Relaxed structures: CaAuCuGe2

In CaAuCuGe2, every Cu atom was replaced by Li, Ni, Pd or Ag. Each began in the structure of CaAuCuGe2, and the atoms and the lattice relaxed within its symmetry.

CaAuCuGe2 (I-4m2), relaxed in SG4 (VASP):
{"group": "I-4m2", "cell": {"a": 4.224, "c": 10.364}, "sites": [["Au", "2d", 0, 0.5, 0.75], ["Ca", "2a", 0, 0, 0], ["Cu", "2c", 0, 0.5, 0.25], ["Ge", "4e", 0, 0, 0.3821]]}

CaAuCuGe2 (I-4m2), relaxed in r2SCAN+rVV10 (our DFT code):
{"group": "I-4m2", "cell": {"a": 4.232, "c": 10.389}, "sites": [["Au", "2d", 0, 0.5, 0.75], ["Ca", "2a", 0, 0, 0], ["Cu", "2c", 0, 0.5, 0.25], ["Ge", "4e", 0, 0, 0.3827]]}

CaAuCuGe2 (I-4m2), relaxed in HSE06 (our DFT code):
{"group": "I-4m2", "cell": {"a": 4.278, "c": 10.421}, "sites": [["Au", "2d", 0, 0.5, 0.75], ["Ca", "2a", 0, 0, 0], ["Cu", "2c", 0, 0.5, 0.25], ["Ge", "4e", 0, 0, 0.3836]]}

CaAuCuGe2 (I-4m2), relaxed in HISS+SOC (our DFT code):
{"group": "I-4m2", "cell": {"a": 4.257, "c": 10.373}, "sites": [["Au", "2d", 0, 0.5, 0.75], ["Ca", "2a", 0, 0, 0], ["Cu", "2c", 0, 0.5, 0.25], ["Ge", "4e", 0, 0, 0.3838]]}

CaAuCuGe2 (I-4m2), relaxed in BLYP (SIESTA):
{"group": "I-4m2", "cell": {"a": 4.433, "c": 10.639}, "sites": [["Au", "2d", 0, 0.5, 0.75], ["Ca", "2a", 0, 0, 0], ["Cu", "2c", 0, 0.5, 0.25], ["Ge", "4e", 0, 0, 0.3812]]}

CaAuLiGe2 (I-4m2), relaxed in PBEsol (our DFT code):
{"group": "I-4m2", "cell": {"a": 4.169, "c": 10.875}, "sites": [["Au", "2d", 0, 0.5, 0.75], ["Ca", "2a", 0, 0, 0], ["Ge", "4e", 0, 0, 0.3892], ["Li", "2c", 0, 0.5, 0.25]]}

CaAuLiGe2 (I-4m2), relaxed in SG4 (VASP):
{"group": "I-4m2", "cell": {"a": 4.166, "c": 10.861}, "sites": [["Au", "2d", 0, 0.5, 0.75], ["Ca", "2a", 0, 0, 0], ["Ge", "4e", 0, 0, 0.3891], ["Li", "2c", 0, 0.5, 0.25]]}

CaAuLiGe2 (I-4m2), relaxed in r2SCAN+rVV10 (our DFT code):
{"group": "I-4m2", "cell": {"a": 4.182, "c": 10.89}, "sites": [["Au", "2d", 0, 0.5, 0.75], ["Ca", "2a", 0, 0, 0], ["Ge", "4e", 0, 0, 0.3898], ["Li", "2c", 0, 0.5, 0.25]]}

CaAuLiGe2 (I-4m2), relaxed in HSE06 (our DFT code):
{"group": "I-4m2", "cell": {"a": 4.211, "c": 10.94}, "sites": [["Au", "2d", 0, 0.5, 0.75], ["Ca", "2a", 0, 0, 0], ["Ge", "4e", 0, 0, 0.3901], ["Li", "2c", 0, 0.5, 0.25]]}

CaAuLiGe2 (I-4m2), relaxed in HISS+SOC (our DFT code):
{"group": "I-4m2", "cell": {"a": 4.205, "c": 10.843}, "sites": [["Au", "2d", 0, 0.5, 0.75], ["Ca", "2a", 0, 0, 0], ["Ge", "4e", 0, 0, 0.3898], ["Li", "2c", 0, 0.5, 0.25]]}

CaAuNiGe2 (I-4m2), relaxed in PBEsol (our DFT code):
{"group": "I-4m2", "cell": {"a": 4.217, "c": 10.17}, "sites": [["Au", "2d", 0, 0.5, 0.75], ["Ca", "2a", 0, 0, 0], ["Ge", "4e", 0, 0, 0.3779], ["Ni", "2c", 0, 0.5, 0.25]]}

CaAuNiGe2 (I-4m2), relaxed in SG4 (VASP):
{"group": "I-4m2", "cell": {"a": 4.207, "c": 10.196}, "sites": [["Au", "2d", 0, 0.5, 0.75], ["Ca", "2a", 0, 0, 0], ["Ge", "4e", 0, 0, 0.3784], ["Ni", "2c", 0, 0.5, 0.25]]}

CaAuNiGe2 (I-4m2), relaxed in r2SCAN+rVV10 (our DFT code):
{"group": "I-4m2", "cell": {"a": 4.217, "c": 10.206}, "sites": [["Au", "2d", 0, 0.5, 0.75], ["Ca", "2a", 0, 0, 0], ["Ge", "4e", 0, 0, 0.3785], ["Ni", "2c", 0, 0.5, 0.25]]}

CaAuNiGe2 (I-4m2), relaxed in HSE06 (our DFT code):
{"group": "I-4m2", "cell": {"a": 4.279, "c": 10.115}, "sites": [["Au", "2d", 0, 0.5, 0.75], ["Ca", "2a", 0, 0, 0], ["Ge", "4e", 0, 0, 0.3761], ["Ni", "2c", 0, 0.5, 0.25]]}

CaAuNiGe2 (I-4m2), relaxed in HISS+SOC (our DFT code):
{"group": "I-4m2", "cell": {"a": 4.263, "c": 10.039}, "sites": [["Au", "2d", 0, 0.5, 0.75], ["Ca", "2a", 0, 0, 0], ["Ge", "4e", 0, 0, 0.376], ["Ni", "2c", 0, 0.5, 0.25]]}

CaAuPdGe2 (I-4m2), relaxed in PBEsol (our DFT code):
{"group": "I-4m2", "cell": {"a": 4.356, "c": 10.126}, "sites": [["Au", "2d", 0, 0.5, 0.75], ["Ca", "2a", 0, 0, 0], ["Ge", "4e", 0, 0, 0.3785], ["Pd", "2c", 0, 0.5, 0.25]]}

CaAuPdGe2 (I-4m2), relaxed in SG4 (VASP):
{"group": "I-4m2", "cell": {"a": 4.342, "c": 10.161}, "sites": [["Au", "2d", 0, 0.5, 0.75], ["Ca", "2a", 0, 0, 0], ["Ge", "4e", 0, 0, 0.3792], ["Pd", "2c", 0, 0.5, 0.25]]}

CaAuPdGe2 (I-4m2), relaxed in r2SCAN+rVV10 (our DFT code):
{"group": "I-4m2", "cell": {"a": 4.354, "c": 10.175}, "sites": [["Au", "2d", 0, 0.5, 0.75], ["Ca", "2a", 0, 0, 0], ["Ge", "4e", 0, 0, 0.3797], ["Pd", "2c", 0, 0.5, 0.25]]}

CaAuPdGe2 (I-4m2), relaxed in HSE06 (our DFT code):
{"group": "I-4m2", "cell": {"a": 4.417, "c": 10.09}, "sites": [["Au", "2d", 0, 0.5, 0.75], ["Ca", "2a", 0, 0, 0], ["Ge", "4e", 0, 0, 0.3776], ["Pd", "2c", 0, 0.5, 0.25]]}

CaAuPdGe2 (I-4m2), relaxed in HISS+SOC (our DFT code):
{"group": "I-4m2", "cell": {"a": 4.401, "c": 10.041}, "sites": [["Au", "2d", 0, 0.5, 0.75], ["Ca", "2a", 0, 0, 0], ["Ge", "4e", 0, 0, 0.3778], ["Pd", "2c", 0, 0.5, 0.25]]}

CaAuAgGe2 (I-4m2), relaxed in PBEsol (our DFT code):
{"group": "I-4m2", "cell": {"a": 4.35, "c": 10.523}, "sites": [["Ag", "2c", 0, 0.5, 0.25], ["Au", "2d", 0, 0.5, 0.75], ["Ca", "2a", 0, 0, 0], ["Ge", "4e", 0, 0, 0.385]]}

CaAuAgGe2 (I-4m2), relaxed in SG4 (VASP):
{"group": "I-4m2", "cell": {"a": 4.337, "c": 10.551}, "sites": [["Ag", "2c", 0, 0.5, 0.25], ["Au", "2d", 0, 0.5, 0.75], ["Ca", "2a", 0, 0, 0], ["Ge", "4e", 0, 0, 0.3855]]}

CaAuAgGe2 (I-4m2), relaxed in r2SCAN+rVV10 (our DFT code):
{"group": "I-4m2", "cell": {"a": 4.339, "c": 10.636}, "sites": [["Ag", "2c", 0, 0.5, 0.25], ["Au", "2d", 0, 0.5, 0.75], ["Ca", "2a", 0, 0, 0], ["Ge", "4e", 0, 0, 0.3871]]}

CaAuAgGe2 (I-4m2), relaxed in HSE06 (our DFT code):
{"group": "I-4m2", "cell": {"a": 4.39, "c": 10.631}, "sites": [["Ag", "2c", 0, 0.5, 0.25], ["Au", "2d", 0, 0.5, 0.75], ["Ca", "2a", 0, 0, 0], ["Ge", "4e", 0, 0, 0.3869]]}

CaAuAgGe2 (I-4m2), relaxed in HISS+SOC (our DFT code):
{"group": "I-4m2", "cell": {"a": 4.375, "c": 10.572}, "sites": [["Ag", "2c", 0, 0.5, 0.25], ["Au", "2d", 0, 0.5, 0.75], ["Ca", "2a", 0, 0, 0], ["Ge", "4e", 0, 0, 0.3872]]}

CaAuAgGe2 (I-4m2), relaxed in BLYP (SIESTA):
{"group": "I-4m2", "cell": {"a": 4.572, "c": 10.863}, "sites": [["Ag", "2c", 0, 0.5, 0.25], ["Au", "2d", 0, 0.5, 0.75], ["Ca", "2a", 0, 0, 0], ["Ge", "4e", 0, 0, 0.385]]}

CaAuAgGe2 (I-4m2), held on the lattice of CaAuCuGe2, relaxed in r2SCAN (our DFT code):
{"group": "I-4m2", "cell": {"a": 4.256, "c": 10.413}, "sites": [["Ag", "2c", 0, 0.5, 0.25], ["Au", "2d", 0, 0.5, 0.75], ["Ca", "2a", 0, 0, 0], ["Ge", "4e", 0, 0, 0.3878]]}

CaAuAgGe2 (I-4m2), held on the lattice of CaAuCuGe2, relaxed in PBEsol (our DFT code):
{"group": "I-4m2", "cell": {"a": 4.232, "c": 10.346}, "sites": [["Ag", "2c", 0, 0.5, 0.25], ["Au", "2d", 0, 0.5, 0.75], ["Ca", "2a", 0, 0, 0], ["Ge", "4e", 0, 0, 0.387]]}

CaAuAgGe2 (I-4m2), held on the lattice of CaAuCuGe2, relaxed in SG4 (VASP):
{"group": "I-4m2", "cell": {"a": 4.224, "c": 10.364}, "sites": [["Ag", "2c", 0, 0.5, 0.25], ["Au", "2d", 0, 0.5, 0.75], ["Ca", "2a", 0, 0, 0], ["Ge", "4e", 0, 0, 0.3872]]}

CaAuAgGe2 (I-4m2), held on the lattice of CaAuCuGe2, relaxed in r2SCAN+rVV10 (our DFT code):
{"group": "I-4m2", "cell": {"a": 4.232, "c": 10.389}, "sites": [["Ag", "2c", 0, 0.5, 0.25], ["Au", "2d", 0, 0.5, 0.75], ["Ca", "2a", 0, 0, 0], ["Ge", "4e", 0, 0, 0.3881]]}

CaAuAgGe2 (I-4m2), held on the lattice of CaAuCuGe2, relaxed in HSE06 (our DFT code):
{"group": "I-4m2", "cell": {"a": 4.278, "c": 10.42}, "sites": [["Ag", "2c", 0, 0.5, 0.25], ["Au", "2d", 0, 0.5, 0.75], ["Ca", "2a", 0, 0, 0], ["Ge", "4e", 0, 0, 0.3879]]}

CaAuAgGe2 (I-4m2), held on the lattice of CaAuCuGe2, relaxed in HISS+SOC (our DFT code):
{"group": "I-4m2", "cell": {"a": 4.257, "c": 10.372}, "sites": [["Ag", "2c", 0, 0.5, 0.25], ["Au", "2d", 0, 0.5, 0.75], ["Ca", "2a", 0, 0, 0], ["Ge", "4e", 0, 0, 0.3881]]}
